Monoclinic PbSi3CGe3 from first principles

This crystal was built from SnSi3CGe3 (Cm; itself made from SiGe by substitution) by replacing Sn by Pb.

How was it computed?
The geometry is from PBEsol (GPAW, 550 eV cutoff) under symmetry constraints. Single-point runs followed with LAK (VASP). Values from the machine-learned potential PET-MAD-S 1.6 follow a separate relaxation.

Computing times, on virtual CPUs of a shared server
Method | k-points | One run
PBEsol (GPAW) | 8×8×7 | 3.4 min on 4 CPUs
LAK (VASP) | 8×8×7 | not given
PET-MAD-S 1.6 | n/a | under 1 s on 1 CPU
One run is the wall time to compute the 8-atom cell from scratch, at fixed geometry with those k-points, plus any analysis of its bands, orbitals and charges, which differs between methods.

Spin-orbit coupling is left out of the properties listed below, though the crystal holds Pb. The formation energy's elemental references include diamond-cubic C.

Where are the atoms?
The crystal is monoclinic (Cm). Its primitive cell in JSON:
{"lattice_angstrom": [[-3.8798, -3.8289, -0.0118], [-3.8798, 3.8289, -0.0118], [3.7729, 0.0, -5.333]], "species": ["C", "Si", "Si", "Si", "Ge", "Ge", "Ge", "Pb"], "fractional": [[0.1636, 0.1636, 0.7736], [0.4484, 0.0312, 0.9754], [0.2332, 0.2332, 0.5377], [0.0312, 0.4484, 0.9754], [0.8879, 0.3316, 0.2299], [0.6133, 0.6133, 0.7675], [0.3316, 0.8879, 0.2299], [0.7907, 0.7907, 0.5107]]}

What is known of its stability?
At 0 K, PET-MAD-S 1.6 finds no imaginary vibration in a supercell of 64 atoms. In PBEsol it is unstable against its elements.

What does the calculation predict?
Method | Band gap (eV) | Formation energy (eV/atom) | Volume per atom (Å³) | Bulk modulus (GPa)
PBEsol | 0.00 | 0.260 | 19.85 | n/a
PET-MAD-S 1.6 | n/a | 0.259 | 19.88 | 86
LAK | 0.19 | n/a | n/a | n/a

It has no band gap in PBEsol. The tight-binding model GFN1-xTB has no result, as it failed a test of convergence.